Relaxed structures: SrMgZnGa2

In SrMgZnGa2, one Ga atom in 10 was replaced by Li, Ge or Cd. All runs used one cell of 25 atoms, in which the atoms and the lattice relaxed.

SrMgZnGa2 (I-4m2), relaxed in HISS:
{"group": "I-4m2", "cell": {"a": 4.427, "c": 11.346}, "sites": [["Ga", "4e", 0, 0, 0.3893], ["Mg", "2d", 0, 0.5, 0.75], ["Sr", "2a", 0, 0, 0], ["Zn", "2c", 0, 0.5, 0.25]]}

Li substituting for Ga in SrMgZnGa2 (I-4m2), 1 in 10, relaxed in r2SCAN:
25
Lattice="-2.1935 6.6306 -5.7087 6.5765 2.2089 -5.7087 2.1935 -6.6306 -5.7087" pbc="T T T"
Zn 6.565 -0.012 -14.257
Mg 4.42 2.217 -14.248
Sr 0.013 0.029 -11.395
Sr 4.385 -0.001 -11.443
Sr 4.399 4.409 -11.396
Ga 2.178 -2.219 -10.135
Ga 6.561 -2.231 -10.138
Ga 2.208 2.23 -10.138
Ga 2.191 6.63 -10.073
Zn 4.386 -2.279 -8.651
Zn 4.383 2.278 -8.651
Mg 2.19 -0.002 -8.626
Mg 6.579 0.001 -8.626
Zn 0 2.21 -8.557
Mg 2.156 4.413 -8.54
Ga 4.396 -4.387 -6.981
Ga 0.068 -0.01 -6.971
Li 4.385 -0.001 -6.957
Ga -0.069 4.431 -6.971
Ga 4.373 4.386 -6.981
Sr 2.18 -2.239 -5.686
Sr 2.176 2.22 -5.688
Ga 0.015 0.008 -4.426
Zn 2.205 0.01 -2.84
Mg 0 2.21 -2.845

Li substituting for Ga in SrMgZnGa2 (I-4m2), 1 in 10, relaxed in PBEsol:
25
Lattice="-2.1689 6.5542 -5.7021 6.5041 2.1839 -5.7021 2.1689 -6.5542 -5.7021" pbc="T T T"
Zn 6.495 -0.014 -14.235
Mg 4.371 2.189 -14.23
Sr 0.015 0.027 -11.375
Sr 4.336 0 -11.439
Sr 4.349 4.355 -11.383
Ga 2.148 -2.195 -10.138
Ga 6.493 -2.207 -10.135
Ga 2.179 2.206 -10.135
Ga 2.167 6.554 -10.081
Zn 4.334 -2.238 -8.635
Mg 2.202 -0.003 -8.608
Mg 6.471 0.002 -8.608
Zn 4.338 2.237 -8.635
Zn 0 2.185 -8.546
Mg 2.133 4.364 -8.528
Ga 4.345 -4.332 -6.969
Ga 0.077 -0.009 -6.968
Ga 4.327 4.331 -6.969
Ga -0.078 4.378 -6.968
Li 4.336 0 -6.931
Sr 2.153 -2.212 -5.673
Sr 2.154 2.198 -5.681
Ga 0.021 0.01 -4.436
Zn 2.177 0.013 -2.831
Mg 0 2.185 -2.842

Li substituting for Ga in SrMgZnGa2 (I-4m2), 1 in 10, relaxed in HISS:
25
Lattice="-2.206 6.6611 -5.7529 6.6129 2.2187 -5.7529 2.206 -6.6611 -5.7529" pbc="T T T"
Zn 6.599 -0.018 -14.364
Mg 4.446 2.217 -14.353
Sr 0.014 0.026 -11.486
Sr 4.409 -0.001 -11.515
Sr 4.424 4.431 -11.487
Ga 6.601 -2.25 -10.223
Ga 2.187 -2.228 -10.218
Ga 2.217 2.248 -10.223
Ga 2.203 6.66 -10.173
Zn 4.415 -2.328 -8.739
Mg 2.159 -0.001 -8.7
Mg 6.659 -0.001 -8.7
Zn 4.403 2.326 -8.739
Zn -0.001 2.22 -8.617
Mg 2.166 4.442 -8.6
Ga 4.42 -4.409 -7.015
Ga 0.061 -0.013 -7
Li 4.409 -0.001 -7.038
Ga 4.397 4.407 -7.015
Ga -0.062 4.453 -7
Sr 2.191 -2.247 -5.733
Sr 2.188 2.228 -5.734
Ga 0.018 0.007 -4.465
Zn 2.219 0.016 -2.858
Mg -0.001 2.22 -2.861

Li substituting for Ga in SrMgZnGa2 (I-4m2), 1 in 10, relaxed in HSE06:
25
Lattice="-2.2101 6.6721 -5.7778 6.6257 2.2225 -5.7778 2.2101 -6.6721 -5.7778" pbc="T T T"
Zn 6.61 -0.016 -14.427
Mg 4.453 2.219 -14.418
Sr 4.417 -0.001 -11.57
Sr 0.013 0.027 -11.534
Sr 4.432 4.436 -11.536
Ga 6.613 -2.253 -10.265
Ga 2.187 -2.232 -10.263
Ga 2.221 2.251 -10.265
Ga 2.207 6.671 -10.227
Zn 4.42 -2.304 -8.761
Zn 4.415 2.302 -8.761
Mg 2.19 -0.002 -8.732
Mg 6.645 0 -8.732
Zn 0 2.224 -8.655
Mg 2.172 4.451 -8.64
Ga 4.43 -4.415 -7.051
Li 4.417 -0.001 -7.059
Ga 4.405 4.413 -7.051
Ga 0.065 -0.013 -7.042
Ga -0.066 4.461 -7.042
Sr 2.196 -2.252 -5.757
Sr 2.192 2.235 -5.758
Ga 0.022 0.008 -4.486
Zn 2.225 0.014 -2.871
Mg 0 2.224 -2.874

Ge substituting for Ga in SrMgZnGa2 (I-4m2), 1 in 10, relaxed in r2SCAN:
25
Lattice="-2.1998 6.5935 -5.6482 6.5966 2.1969 -5.6482 2.1998 -6.5935 -5.6482" pbc="T T T"
Zn 6.613 -0.004 -14.108
Mg 4.396 2.21 -14.113
Ga 6.587 2.198 -12.559
Sr 4.398 -0.001 -11.301
Sr 4.388 4.404 -11.306
Ga 2.19 -2.196 -10.043
Ga 6.606 -2.196 -10.038
Ga 2.19 2.195 -10.038
Ga 2.198 6.593 -10.01
Zn 4.396 -2.226 -8.489
Mg 2.204 -0.001 -8.463
Mg 6.592 0 -8.463
Zn 0 2.198 -8.464
Zn 4.4 2.225 -8.489
Mg 2.2 4.382 -8.464
Ga 4.395 -4.406 -6.908
Ge 4.398 -0.001 -6.907
Ga 0.01 4.394 -6.911
Ga 4.401 4.405 -6.908
Sr 2.21 -2.19 -5.654
Sr 2.208 2.188 -5.658
Sr 6.586 2.189 -5.654
Ga 0.009 -0.002 -4.395
Zn 2.182 0.003 -2.812
Mg 0 2.198 -2.825

Ge substituting for Ga in SrMgZnGa2 (I-4m2), 1 in 10, relaxed in PBEsol:
25
Lattice="-2.1817 6.5387 -5.6172 6.5423 2.1786 -5.6172 2.1817 -6.5387 -5.6172" pbc="T T T"
Zn 6.556 -0.004 -14.031
Mg 4.36 2.19 -14.035
Ga 6.532 2.18 -12.487
Sr 4.362 -0.001 -11.237
Sr 4.352 4.367 -11.244
Ga 2.172 -2.178 -9.99
Ga 6.552 -2.179 -9.986
Ga 2.171 2.178 -9.986
Ga 2.18 6.538 -9.958
Zn 4.36 -2.204 -8.441
Mg 2.183 0 -8.419
Mg 6.541 -0.001 -8.419
Zn 0 2.179 -8.418
Zn 4.363 2.202 -8.441
Mg 2.182 4.347 -8.418
Ga 4.359 -4.368 -6.868
Ge 4.362 -0.001 -6.866
Ga 0.009 4.357 -6.87
Ga 4.364 4.367 -6.868
Sr 2.191 -2.171 -5.625
Sr 2.19 2.17 -5.627
Sr 6.532 2.17 -5.625
Ga 0.009 -0.002 -4.372
Zn 2.167 0.003 -2.797
Mg 0 2.179 -2.81

Ge substituting for Ga in SrMgZnGa2 (I-4m2), 1 in 10, relaxed in HISS:
25
Lattice="-2.2061 6.6131 -5.6875 6.6192 2.2047 -5.6875 2.2061 -6.6131 -5.6875" pbc="T T T"
Zn 6.635 -0.004 -14.204
Mg 4.411 2.214 -14.211
Ga 6.605 2.206 -12.633
Sr 4.413 0 -11.38
Sr 4.404 4.42 -11.389
Ga 2.197 -2.201 -10.129
Ga 6.626 -2.203 -10.124
Ga 2.2 2.203 -10.124
Ga 2.207 6.613 -10.108
Zn 4.411 -2.227 -8.537
Mg 2.215 0.001 -8.515
Mg 6.611 0 -8.515
Zn 0 2.204 -8.521
Zn 4.415 2.227 -8.537
Mg 2.208 4.4 -8.524
Ga 4.409 -4.42 -6.942
Ge 4.413 0 -6.944
Ga 0.014 4.408 -6.945
Ga 4.416 4.42 -6.942
Sr 2.218 -2.197 -5.696
Sr 2.216 2.194 -5.702
Sr 6.607 2.197 -5.696
Ga 0.01 -0.004 -4.442
Zn 2.19 0.004 -2.829
Mg 0 2.204 -2.844

Ge substituting for Ga in SrMgZnGa2 (I-4m2), 1 in 10, relaxed in HSE06:
25
Lattice="-2.2149 6.638 -5.703 6.6437 2.2124 -5.703 2.2149 -6.638 -5.703" pbc="T T T"
Zn 6.66 -0.005 -14.243
Mg 4.428 2.222 -14.249
Ga 6.633 2.214 -12.674
Sr 4.429 0 -11.411
Sr 4.419 4.436 -11.419
Ga 2.205 -2.21 -10.151
Ga 6.651 -2.212 -10.145
Ga 2.207 2.211 -10.145
Ga 2.214 6.638 -10.126
Zn 4.427 -2.235 -8.563
Zn 4.431 2.235 -8.563
Mg 2.224 0 -8.541
Mg 6.634 0 -8.541
Zn 0 2.213 -8.545
Mg 2.215 4.415 -8.546
Ga 4.426 -4.436 -6.967
Ge 4.429 0 -6.966
Ga 0.011 4.424 -6.971
Ga 4.432 4.435 -6.967
Sr 2.227 -2.205 -5.711
Sr 2.224 2.202 -5.716
Sr 6.631 2.204 -5.711
Ga 0.01 -0.003 -4.448
Mg 0 2.213 -2.852
Zn 2.199 0.004 -2.837

Cd substituting for Ga in SrMgZnGa2 (I-4m2), 1 in 10, relaxed in r2SCAN:
25
Lattice="-2.2098 6.6456 -5.6857 6.6223 2.2128 -5.6857 2.2098 -6.6456 -5.6857" pbc="T T T"
Zn 6.619 -0.002 -14.204
Mg 4.432 2.238 -14.197
Sr 0.011 0.019 -11.367
Sr 4.415 -0.001 -11.362
Sr 4.429 4.419 -11.347
Ga 2.209 -2.22 -10.086
Ga 6.615 -2.227 -10.106
Ga 2.216 2.224 -10.106
Ga 2.206 6.644 -10.001
Zn 4.424 -2.308 -8.609
Mg 2.121 0.006 -8.581
Mg 6.709 -0.009 -8.581
Zn 4.406 2.305 -8.609
Zn -0.001 2.215 -8.528
Mg 2.189 4.405 -8.511
Ga 4.419 -4.429 -6.957
Cd 4.415 -0.001 -6.991
Ga 4.411 4.426 -6.957
Ga 0.009 -0.004 -6.929
Ga -0.01 4.434 -6.929
Sr 2.198 -2.234 -5.681
Sr 2.192 2.224 -5.662
Ga 0 0.005 -4.4
Zn 2.211 0 -2.833
Mg -0.001 2.215 -2.837

Cd substituting for Ga in SrMgZnGa2 (I-4m2), 1 in 10, relaxed in PBEsol:
25
Lattice="-2.1883 6.5784 -5.665 6.5587 2.1908 -5.665 2.1883 -6.5784 -5.665" pbc="T T T"
Zn 6.557 -0.003 -14.15
Mg 4.391 2.214 -14.145
Sr 0.01 0.018 -11.322
Sr 4.373 -0.001 -11.323
Sr 4.386 4.373 -11.305
Ga 2.183 -2.199 -10.056
Ga 6.554 -2.206 -10.076
Ga 2.192 2.204 -10.076
Ga 2.185 6.577 -9.98
Zn 4.38 -2.271 -8.574
Zn 4.366 2.269 -8.574
Mg 2.119 0.007 -8.547
Mg 6.627 -0.009 -8.547
Zn -0.001 2.193 -8.495
Mg 2.167 4.362 -8.48
Cd 4.373 -0.001 -6.953
Ga 4.377 -4.383 -6.93
Ga 0.013 -0.004 -6.904
Ga -0.015 4.389 -6.904
Ga 4.368 4.381 -6.93
Sr 2.177 -2.211 -5.657
Sr 2.172 2.203 -5.64
Ga 0.004 0.006 -4.391
Zn 2.189 0 -2.82
Mg -0.001 2.193 -2.826

Cd substituting for Ga in SrMgZnGa2 (I-4m2), 1 in 10, relaxed in HISS:
25
Lattice="-2.2218 6.6857 -5.7169 6.6572 2.2259 -5.7169 2.2218 -6.6857 -5.7169" pbc="T T T"
Zn 6.656 -0.005 -14.285
Mg 4.458 2.252 -14.274
Sr 0.016 0.021 -11.427
Sr 4.439 -0.002 -11.422
Sr 4.454 4.442 -11.407
Ga 6.651 -2.242 -10.171
Ga 2.227 2.238 -10.171
Ga 2.222 -2.234 -10.15
Ga 2.217 6.684 -10.058
Zn 4.451 -2.332 -8.667
Zn 4.427 2.329 -8.667
Mg 2.123 0.004 -8.636
Mg 6.754 -0.007 -8.636
Zn -0.001 2.228 -8.574
Mg 2.197 4.43 -8.557
Ga 4.443 -4.452 -6.981
Ga 0.013 -0.004 -6.953
Cd 4.439 -0.002 -7.018
Ga 4.435 4.449 -6.981
Ga -0.014 4.461 -6.953
Sr 2.204 -2.25 -5.71
Sr 2.201 2.24 -5.69
Ga -0.002 0.005 -4.433
Zn 2.221 0.002 -2.851
Mg -0.001 2.228 -2.852

Cd substituting for Ga in SrMgZnGa2 (I-4m2), 1 in 10, relaxed in HSE06:
25
Lattice="-2.2278 6.6989 -5.7419 6.6754 2.2303 -5.7419 2.2278 -6.6989 -5.7419" pbc="T T T"
Zn 6.675 -0.005 -14.346
Mg 4.469 2.256 -14.337
Sr 0.015 0.021 -11.475
Sr 4.451 -0.002 -11.474
Sr 4.467 4.451 -11.457
Ga 2.226 -2.239 -10.193
Ga 6.668 -2.245 -10.212
Ga 2.233 2.242 -10.212
Ga 2.223 6.697 -10.105
Zn 4.461 -2.328 -8.699
Mg 2.14 0.004 -8.67
Mg 6.762 -0.007 -8.67
Zn 4.441 2.325 -8.699
Zn -0.001 2.233 -8.612
Mg 2.205 4.44 -8.595
Ga 4.455 -4.461 -7.017
Ga 0.013 -0.005 -6.991
Cd 4.451 -0.002 -7.049
Ga -0.015 4.47 -6.991
Ga 4.446 4.458 -7.017
Sr 2.211 -2.255 -5.733
Sr 2.207 2.245 -5.715
Ga 0 0.005 -4.451
Zn 2.226 0.002 -2.862
Mg -0.001 2.233 -2.864
